Relaxed structures: NbCo2

The amount of Ni in strained NbCo2 was varied, by putting it in place of one Co atom (site 2 of 2) in cells of 24 and 6 atoms. In each cell the atoms and the lattice normal to the strained plane relaxed.

NbCo2 (R-3m), under +0.5% of biaxial strain in the (111) plane, relaxed in PBEsol (VASP):
{"group": "R-3m", "cell": {"a": 4.716, "c": 11.454}, "sites": [["Co", "3a", 0, 0, 0], ["Co", "9d", 0, 0.5, 0.5], ["Nb", "6c", 0, 0, 0.3747]]}

Ni substituting for Co (site 2 of 2) in NbCo2 (R-3m), under +0.5% of biaxial strain in the (111) plane, 6.25% Ni, relaxed in PBEsol (VASP):
{"group": "C2/m", "cell": {"a": 9.378, "b": 9.432, "c": 6.659, "beta": 90.36}, "sites": [["Co", "2a", 0, 0, 0], ["Co", "4f", 0.25, 0.25, 0.5], ["Co", "4h", 0, 0.2486, 0.5], ["Co", "4i", 0.2489, 0, 0.0025], ["Co", "8j", 0.1251, 0.3749, 0.7482], ["Co", "8j", 0.126, 0.1252, 0.7511], ["Nb", "4i", 0.1239, 0, 0.374], ["Nb", "4i", 0.1255, 0.5, 0.3763], ["Nb", "8j", 0.1253, 0.2501, 0.1257], ["Ni", "2b", 0, 0.5, 0]]}

Ni substituting for Co (site 2 of 2) in NbCo2 (R-3m), under +0.5% of biaxial strain in the (111) plane, 25% Ni, relaxed in PBEsol (VASP):
6
Lattice="0 2.704 3.8252 -2.358 -1.3801 3.8447 2.358 -1.3801 3.8447" pbc="T T T"
Nb 0 -0.017 2.88
Ni 0 -1.387 5.284
Co -1.179 0.655 5.274
Co 1.179 0.655 5.274
Co 0 -0.035 7.197
Nb 0 -2.757 7.688
